Relaxed structures: GaSe

In GaSe, one Se atom in 16 (site 1 of 2) was replaced by Li or Sn. All runs used one cell of 32 atoms, in which the atoms and the lattice relaxed.

GaSe (P-6m2), relaxed in r2SCAN+D3(BJ)-ATM:
{"group": "P-6m2", "cell": {"a": 3.761, "c": 16.157}, "sites": [["Ga", "2g", 0, 0, 0.0753], ["Ga", "2h", "1/3", "2/3", 0.4247], ["Se", "2g", 0, 0, 0.3534], ["Se", "2i", "2/3", "1/3", 0.1466]]}

Li substituting for Se (site 1 of 2) in GaSe (P-6m2), 1 in 16, spin-polarized, relaxed in r2SCAN+D3(BJ):
{"group": "P3m1", "cell": {"a": 7.47, "c": 15.86}, "sites": [["Ga", "1a", 0, 0, 0.0751], ["Ga", "1a", 0, 0, 0.9231], ["Ga", "1c", "2/3", "1/3", 0.4214], ["Ga", "1c", "2/3", "1/3", 0.574], ["Ga", "3d", 0.0042, 0.5021, 0.0826], ["Ga", "3d", 0.1463, 0.2925, 0.421], ["Ga", "3d", 0.1627, 0.3253, 0.5754], ["Ga", "3d", 0.5004, 0.0008, 0.929], ["Li", "1a", 0, 0, 0.281], ["Se", "1a", 0, 0, 0.6559], ["Se", "1b", "1/3", "2/3", 0.1575], ["Se", "1b", "1/3", "2/3", 0.8566], ["Se", "3d", 0.0006, 0.5003, 0.647], ["Se", "3d", 0.0044, 0.5022, 0.3543], ["Se", "3d", 0.3283, 0.1642, 0.1546], ["Se", "3d", 0.3368, 0.1684, 0.8545]]}

Li substituting for Se (site 1 of 2) in GaSe (P-6m2), 1 in 16, spin-polarized, relaxed in rVV10:
{"group": "P3m1", "cell": {"a": 7.669, "c": 15.848}, "sites": [["Ga", "1a", 0, 0, 0.0745], ["Ga", "1a", 0, 0, 0.9194], ["Ga", "1c", "2/3", "1/3", 0.4207], ["Ga", "1c", "2/3", "1/3", 0.5769], ["Ga", "3d", 0.0045, 0.5023, 0.0833], ["Ga", "3d", 0.1482, 0.2964, 0.4202], ["Ga", "3d", 0.1637, 0.3273, 0.5786], ["Ga", "3d", 0.5004, 0.0009, 0.9264], ["Li", "1a", 0, 0, 0.2795], ["Se", "1a", 0, 0, 0.6595], ["Se", "1b", "1/3", "2/3", 0.1598], ["Se", "1b", "1/3", "2/3", 0.8528], ["Se", "3d", 0.0036, 0.5018, 0.3517], ["Se", "3d", 0.3274, 0.1637, 0.1566], ["Se", "3d", 0.3373, 0.1686, 0.8502], ["Se", "3d", 0.5001, 0.0003, 0.652]]}

Li substituting for Se (site 1 of 2) in GaSe (P-6m2), 1 in 16, spin-polarized, relaxed in r2SCAN+D3(BJ)-ATM:
{"group": "P3m1", "cell": {"a": 7.479, "c": 15.935}, "sites": [["Ga", "1a", 0, 0, 0.075], ["Ga", "1a", 0, 0, 0.9237], ["Ga", "1c", "2/3", "1/3", 0.4216], ["Ga", "1c", "2/3", "1/3", 0.5736], ["Ga", "3d", 0.0041, 0.5021, 0.0824], ["Ga", "3d", 0.1464, 0.2928, 0.4212], ["Ga", "3d", 0.1627, 0.3253, 0.5751], ["Ga", "3d", 0.5004, 0.0007, 0.9294], ["Li", "1a", 0, 0, 0.2815], ["Se", "1a", 0, 0, 0.6551], ["Se", "1b", "1/3", "2/3", 0.1569], ["Se", "1b", "1/3", "2/3", 0.8574], ["Se", "3d", 0.0006, 0.5003, 0.6463], ["Se", "3d", 0.0044, 0.5022, 0.3548], ["Se", "3d", 0.3283, 0.1642, 0.154], ["Se", "3d", 0.3367, 0.1683, 0.8553]]}

Sn substituting for Se (site 1 of 2) in GaSe (P-6m2), 1 in 16, relaxed in r2SCAN+D3(BJ):
{"group": "P3m1", "cell": {"a": 7.491, "c": 16.43}, "sites": [["Ga", "1a", 0, 0, 0.0696], ["Ga", "1a", 0, 0, 0.9217], ["Ga", "1c", "2/3", "1/3", 0.4308], ["Ga", "1c", "2/3", "1/3", 0.5796], ["Ga", "3d", 0.0011, 0.5006, 0.9212], ["Ga", "3d", 0.0018, 0.5009, 0.0692], ["Ga", "3d", 0.1602, 0.3205, 0.4339], ["Ga", "3d", 0.1673, 0.3347, 0.582], ["Se", "1a", 0, 0, 0.6523], ["Se", "1b", "1/3", "2/3", 0.1413], ["Se", "1b", "1/3", "2/3", 0.8501], ["Se", "3d", 0.0022, 0.5011, 0.3617], ["Se", "3d", 0.3333, 0.1667, 0.8514], ["Se", "3d", 0.3347, 0.1674, 0.1394], ["Se", "3d", 0.5012, 0.0024, 0.6522], ["Sn", "1a", 0, 0, 0.3215]]}

Sn substituting for Se (site 1 of 2) in GaSe (P-6m2), 1 in 16, relaxed in rVV10:
{"group": "P3m1", "cell": {"a": 7.676, "c": 16.332}, "sites": [["Ga", "1a", 0, 0, 0.0713], ["Ga", "1a", 0, 0, 0.9197], ["Ga", "1c", "2/3", "1/3", 0.4278], ["Ga", "1c", "2/3", "1/3", 0.5807], ["Ga", "3d", 0.0014, 0.5007, 0.9199], ["Ga", "3d", 0.0023, 0.5012, 0.0718], ["Ga", "3d", 0.1591, 0.3182, 0.4315], ["Ga", "3d", 0.1674, 0.3348, 0.5837], ["Se", "1a", 0, 0, 0.6559], ["Se", "1b", "1/3", "2/3", 0.1463], ["Se", "1b", "1/3", "2/3", 0.8467], ["Se", "3d", 0.0024, 0.5012, 0.3575], ["Se", "3d", 0.3337, 0.1668, 0.8482], ["Se", "3d", 0.3344, 0.1672, 0.1439], ["Se", "3d", 0.5015, 0.003, 0.6557], ["Sn", "1a", 0, 0, 0.3153]]}

Sn substituting for Se (site 1 of 2) in GaSe (P-6m2), 1 in 16, relaxed in r2SCAN+D3(BJ)-ATM:
{"group": "P3m1", "cell": {"a": 7.498, "c": 16.521}, "sites": [["Ga", "1a", 0, 0, 0.069], ["Ga", "1a", 0, 0, 0.9218], ["Ga", "1c", "2/3", "1/3", 0.4315], ["Ga", "1c", "2/3", "1/3", 0.5795], ["Ga", "3d", 0.0009, 0.5005, 0.9214], ["Ga", "3d", 0.0016, 0.5008, 0.0686], ["Ga", "3d", 0.1601, 0.3202, 0.4344], ["Ga", "3d", 0.1672, 0.3344, 0.5818], ["Se", "1a", 0, 0, 0.6518], ["Se", "1b", "1/3", "2/3", 0.1401], ["Se", "1b", "1/3", "2/3", 0.8509], ["Se", "3d", 0.002, 0.501, 0.3628], ["Se", "3d", 0.3333, 0.1667, 0.852], ["Se", "3d", 0.3345, 0.1672, 0.1385], ["Se", "3d", 0.5011, 0.0022, 0.6515], ["Sn", "1a", 0, 0, 0.3224]]}
